Mn7Ge (Fm-3m)

This crystal was derived from Cu7Ge (Fm-3m) by replacing Cu by Mn.

VASP relaxed the cell in r2SCAN, with PBE PAW potentials (Mn_pv, Ge_d), a 500 eV cutoff, Gaussian smearing of 0.1 eV. That geometry also served for the hybrid HSE06 (VASP) and PBEsol+SOC (VASP).

Computing times, on virtual CPUs of a shared Intel Xeon server
Method | k-points | One run
r2SCAN (VASP) | 8×8×8 | 2.8 min on 16 CPUs
PBEsol+SOC (VASP) | 8×8×8 | 2.5 min on 16 CPUs
HSE06 (VASP) | 6×6×6 | 63 min on 16 CPUs
One run is the wall time to compute the 8-atom cell from scratch, at fixed geometry with those k-points, plus any analysis of its bands, orbitals and charges, which differs between methods. HSE06 (VASP) takes its exact exchange from every second k-point along each axis.

r2SCAN tends to overstate a metal's moments. The formation energy's elemental references include antiferromagnetic fcc Mn. HSE06 tends to make a metal's bands too wide and its moments too large, so a GGA is often nearer to measurement. The density of states is a broadened average over interpolated bands, and can be 20% or more from the value at the Fermi level itself. Bulk Mn7Ge was computed with parallel spins. At its relaxed geometry under PBEsol, one antiparallel start ends about 35 meV per magnetic atom higher, and no other order was tried. That test may not hold for r2SCAN, which finds much larger moments.

The crystal is cubic (Fm-3m). Its primitive cell in POSCAR format:
Mn7Ge
1.0
0 3.9302 3.9302
3.9302 0 3.9302
3.9302 3.9302 0
Mn Ge
7 1
Direct
0 0 0
0.5 0 0
0.5 0 0.5
0 0.5 0.5
0 0.5 0
0.5 0.5 0
0 0 0.5
0.5 0.5 0.5

Property | r2SCAN | HSE06 | PBEsol+SOC
Formation energy (eV/atom) | 0.103 | n/a | n/a
Spin moment per atom (μB) | 3.33 | 3.62 | 2.85
Volume per atom (Å³) | 15.18 | n/a | n/a
Bulk modulus (GPa) | 41 | n/a | n/a
Density of states at E_F (states/eV per atom) | 0.97 | 0.41 | 1.47

It has no band gap in r2SCAN, and the states at the Fermi level are mainly Mn d. It has none in HSE06 either. The machine-learned potential PET-OMat-S disagrees on the volume per atom, giving 12.03 Å³. LDA in the program GPAW disagrees on the density of states at E_F, giving 1.96 states/eV per atom.

At 0 K, the machine-learned potential PET-OMat-S finds no imaginary vibration in a supercell of 64 atoms. In r2SCAN it is unstable against its elements.